Relaxed structures: BaAuCu

One point defect at a time was put into BaAuCu: Au-on-Cu antisite; Au vacancy. The perfect cell has 24 atoms. Its lattice was held, and the atoms relaxed.

BaAuCu (P-6m2), relaxed in r2SCAN+SOC:
{"group": "P-6m2", "cell": {"a": 4.527, "c": 4.452}, "sites": [["Au", "1f", "2/3", "1/3", 0.5], ["Ba", "1a", 0, 0, 0], ["Cu", "1d", "1/3", "2/3", 0.5]]}

A neutral Au-on-Cu antisite in BaAuCu (P-6m2), 24-atom cell, relaxed in r2SCAN:
{"group": "P-6m2", "cell": {"a": 9.105, "c": 8.855}, "sites": [["Au", "1a", 0, 0, 0], ["Au", "1b", 0, 0, 0.5], ["Au", "1d", "1/3", "2/3", 0.5], ["Au", "3j", 0.0008, 0.5004, 0], ["Au", "3k", 0.5113, 0.0227, 0.5], ["Ba", "2i", "2/3", "1/3", 0.2461], ["Ba", "6n", 0.167, 0.3339, 0.2506], ["Cu", "1c", "1/3", "2/3", 0], ["Cu", "3j", 0.3324, 0.1662, 0], ["Cu", "3k", 0.3278, 0.1639, 0.5]]}

A neutral Au-on-Cu antisite in BaAuCu (P-6m2), 24-atom cell, relaxed in PBEsol:
{"group": "P-6m2", "cell": {"a": 9.011, "c": 8.657}, "sites": [["Au", "1a", 0, 0, 0], ["Au", "1b", 0, 0, 0.5], ["Au", "1f", "2/3", "1/3", 0.5], ["Au", "3j", 0.5003, 0.0006, 0], ["Au", "3k", 0.0209, 0.5105, 0.5], ["Ba", "2h", "1/3", "2/3", 0.2463], ["Ba", "6n", 0.3338, 0.1669, 0.2504], ["Cu", "1e", "2/3", "1/3", 0], ["Cu", "3j", 0.1664, 0.3327, 0], ["Cu", "3k", 0.164, 0.328, 0.5]]}

A neutral Au-on-Cu antisite in BaAuCu (P-6m2), 24-atom cell, relaxed in r2SCAN+SOC:
{"group": "P-6m2", "cell": {"a": 9.055, "c": 8.905}, "sites": [["Au", "1a", 0, 0, 0], ["Au", "1b", 0, 0, 0.5], ["Au", "1c", "1/3", "2/3", 0], ["Au", "3j", 0.5106, 0.0212, 0], ["Au", "3k", 0.0007, 0.5003, 0.5], ["Ba", "2i", "2/3", "1/3", 0.2536], ["Ba", "6n", 0.167, 0.3339, 0.2496], ["Cu", "1d", "1/3", "2/3", 0.5], ["Cu", "3j", 0.328, 0.164, 0], ["Cu", "3k", 0.3326, 0.1663, 0.5]]}

A neutral Au vacancy in BaAuCu (P-6m2), 24-atom cell, relaxed in r2SCAN:
{"group": "P-6m2", "cell": {"a": 9.105, "c": 8.855}, "sites": [["Au", "1c", "1/3", "2/3", 0], ["Au", "3j", 0.3346, 0.1673, 0], ["Au", "3k", 0.3396, 0.1698, 0.5], ["Ba", "2g", 0, 0, 0.2497], ["Ba", "6n", 0.001, 0.5005, 0.2527], ["Cu", "1e", "2/3", "1/3", 0], ["Cu", "1f", "2/3", "1/3", 0.5], ["Cu", "3j", 0.1668, 0.3336, 0], ["Cu", "3k", 0.1571, 0.3142, 0.5]]}

A neutral Au vacancy in BaAuCu (P-6m2), 24-atom cell, relaxed in PBEsol:
{"group": "P-6m2", "cell": {"a": 9.011, "c": 8.657}, "sites": [["Au", "1a", 0, 0, 0], ["Au", "3j", 0.5006, 0.0013, 0], ["Au", "3k", 0.5029, 0.0057, 0.5], ["Ba", "2h", "1/3", "2/3", 0.2504], ["Ba", "6n", 0.3325, 0.1662, 0.252], ["Cu", "1e", "2/3", "1/3", 0], ["Cu", "1f", "2/3", "1/3", 0.5], ["Cu", "3j", 0.1666, 0.3332, 0], ["Cu", "3k", 0.1747, 0.3493, 0.5]]}

A neutral Au vacancy in BaAuCu (P-6m2), 24-atom cell, relaxed in r2SCAN+SOC:
{"group": "P-6m2", "cell": {"a": 9.055, "c": 8.905}, "sites": [["Au", "1f", "2/3", "1/3", 0.5], ["Au", "3j", 0.1634, 0.3268, 0], ["Au", "3k", 0.166, 0.3321, 0.5], ["Ba", "2h", "1/3", "2/3", 0.2512], ["Ba", "6n", 0.3335, 0.1668, 0.2482], ["Cu", "1a", 0, 0, 0], ["Cu", "1b", 0, 0, 0.5], ["Cu", "3j", 0.0225, 0.5112, 0], ["Cu", "3k", 0.5002, 0.0005, 0.5]]}
